HfTa2CrC3 (R3m)

HfTa2CrC3 was built from TiTa2VC3 (R3m; itself made from Ta4C3 by substitution) by replacing Ti by Hf, then replacing V by Cr.

We optimised the atoms and lattice with plane-wave r2SCAN in VASP, keeping the symmetry. For comparison we relaxed it with PBEsol (VASP) and the machine-learned potential PET-OMat-S.

Computing times, on virtual CPUs of a shared Intel Xeon server
Method | k-points | One run
r2SCAN (VASP) | 12×12×12 | not given
PBEsol (VASP) | 12×12×12 | not given
MS0 (VASP) | 12×12×12 | not given
PET-OMat-S | n/a | under 1 s on 1 CPU
PBEsol+DMFT (w2dynamics) | 12×12×12 | 8.5 min on 8 CPUs
One run is the wall time to compute the 7-atom cell from scratch, at fixed geometry with those k-points, plus any analysis of its bands, orbitals and charges, which differs between methods. DMFT's k-points and times are for primitive cells, which can have fewer atoms, and one run covers its bands and all the iterations of its loop.

r2SCAN tends to overstate a metal's moments. The formation energy's elemental references include diamond-cubic C. The density of states is a broadened average over interpolated bands, and can be 20% or more from the value at the Fermi level itself. The spins were started parallel, and another order may lie lower.

Property | Method and value
Formation energy (eV/atom) | r2SCAN gives −0.603, PBEsol gives −0.566, PET-OMat-S gives −0.562
Spin moment per atom (μB) | r2SCAN gives 0.28, PBEsol gives 0.04
Volume per atom (Å³) | r2SCAN gives 12.01, PBEsol gives 11.61, PET-OMat-S gives 11.98
Bulk modulus (GPa) | PET-OMat-S gives 230
Density of states at E_F (states/eV per atom) | r2SCAN gives 0.31, PBEsol gives 0.68

It has no band gap in r2SCAN, and the states at the Fermi level are mainly Cr d and Ta d. Dynamical mean-field theory (PBEsol+DMFT in w2dynamics; U = 4.5 eV and J = 0.7 eV on Cr d) describes the paramagnet at 600 K. Such results depend on U and J. The paramagnet is a metal whose quasiparticles are damped, so its mass enhancement is rough. It has a mass enhancement of 1.4 and unscreened d moments of up to 0.8 μB.

At 0 K, PET-OMat-S finds no imaginary vibration in a supercell of 28 atoms.

The crystal is trigonal (R3m). Its primitive cell in extended XYZ format, in Å:
7
Lattice="1.5713 2.7216 0 -1.5713 2.7216 0 0 -1.8144 9.8278" pbc="T T T"
C 0 1.814 4.647
C 0 0 0.145
C 0 3.629 7.281
Hf 0 1.814 1.396
Cr 0 3.629 3.777
Ta 0 1.814 8.633
Ta 0 0 6.01